Trigonal Cd3Hg3Be5ZnS12 from first principles

Cd3Hg3Be5ZnS12 was built from CdHgZn2S4 (P3m1; itself made from ZnS by substitution) by replacing 83.3% of the Zn by Be in an ordered pattern.

r2SCAN: meta-GGA DFT (VASP), gave the structure
HSE06@PBE: hybrid DFT (GPAW), at the r2SCAN geometry
PBE: plane-wave DFT (GPAW), relaxed for itself

Computing times, on virtual CPUs of a shared server
Method | k-points | One run
r2SCAN (VASP) | 3×3×2 | not given
r2SCAN (GPAW) | 3×3×2 | 23 min on 8 CPUs
PBE (GPAW) | 3×3×2 | 3.8 min on 4 CPUs
GLLB-SC (GPAW) | 3×3×2 | 2.9 min on 2 CPUs
HSE06@PBE (GPAW) | 2×2×1 | 2.1 min on 4 CPUs
One run is the wall time to compute the 24-atom cell from scratch, at fixed geometry with those k-points, plus any analysis of its bands, orbitals and charges, which differs between methods.

Spin-orbit coupling is left out of the properties listed below, though the crystal holds Hg. The formation energy's elemental references include the S8 molecule.

{"space_group": "P31m (No. 157)", "abc_angstrom": [6.557, 6.557, 12.972], "angles": [90, 90, 120], "sites": [["S", "3c", 0, 0.3551, 0.9304], ["S", "3c", 0, 0.6674, 0.43], ["S", "2b", 0.3333, 0.6667, 0.7194], ["S", "1a", 0, 0, 0.7235], ["S", "2b", 0.3333, 0.6667, 0.1426], ["S", "1a", 0, 0, 0.1583], ["Be", "3c", 0, 0.3398, 0.77], ["Be", "2b", 0.3333, 0.6667, 0.9833], ["Zn", "1a", 0, 0, 0.9828], ["Cd", "3c", 0, 0.6581, 0.2387], ["Hg", "2b", 0.3333, 0.6667, 0.5283], ["Hg", "1a", 0, 0, 0.5312]]}

Method | Band gap (eV) | Formation energy (eV/atom) | Volume per atom (Å³) | Harmonic-mean electron mass (m_e)
r2SCAN | 1.20 | −0.705 | 20.12 | 0.209
HSE06@PBE | 1.78 | n/a | n/a | n/a
PBE | 0.85 | −0.589 | 20.52 | n/a

In r2SCAN the gap is direct in this ordered cell; the valence edge is mainly S p; the conduction edge is mainly S s and Hg s.

At 0 K, the machine-learned potential PET-OMat-S+D3(BJ) finds a vibration that is very soft or unstable.